VRuO3 (R32)

This crystal was built from VFeO3 (C2; itself made from V2O3 by substitution) by replacing Fe by Ru.

How was it computed?
The geometry is from PBEsol (GPAW, 800 eV cutoff) under symmetry constraints. Values from the machine-learned potential SevenNet-l3i5 follow a separate relaxation.

Computing times, on virtual CPUs of a shared server
Method | k-points | One run
PBEsol (GPAW) | 7×7×7 | 4.1 min on 8 CPUs
SevenNet-l3i5 | n/a | 1.4 s on 1 CPU
One run is the wall time to compute the 10-atom cell from scratch, at fixed geometry with those k-points, plus any analysis of its bands, orbitals and charges, which differs between methods.

The cell's proportions changed by 22% as it relaxed. A machine-learned potential finds that this structure, once disturbed, distorts and gains at least 9 meV per atom. The density of states is a broadened average over interpolated bands, and can be 20% or more from the value at the Fermi level itself. PBEsol often misses the gap of magnetic compounds like this one. Bulk VRuO3 was computed with parallel spins. At its relaxed geometry under PBEsol, one antiparallel start ends about 20 meV per magnetic atom higher, and no other order was tried.

Where are the atoms?
data_VRuO3
_symmetry_space_group_name_H-M 'R32'
_symmetry_Int_Tables_number 155
_cell_length_a 4.654
_cell_length_b 4.654
_cell_length_c 15.479
_cell_angle_alpha 90
_cell_angle_beta 90
_cell_angle_gamma 120
loop_
_atom_site_label
_atom_site_fract_x
_atom_site_fract_y
_atom_site_fract_z
O1 0 0.6843 0
O2 0 0.3338 0.5
V1 0 0 0.0905
Ru1 0 0 0.4093

What is known of its stability?
At 0 K, SevenNet-l3i5 finds it unstable against strain.

What does the calculation predict?
Property | Method and value
Formation energy (eV/atom) | PBEsol gives −1.628
Spin moment per atom (μB) | PBEsol gives 0.16
Volume per atom (Å³) | PBEsol gives 9.68, SevenNet-l3i5 gives 10.86
Density of states at E_F (states/eV per atom) | PBEsol gives 0.54

It has no band gap in PBEsol, and the states at the Fermi level are mainly V d and Ru d.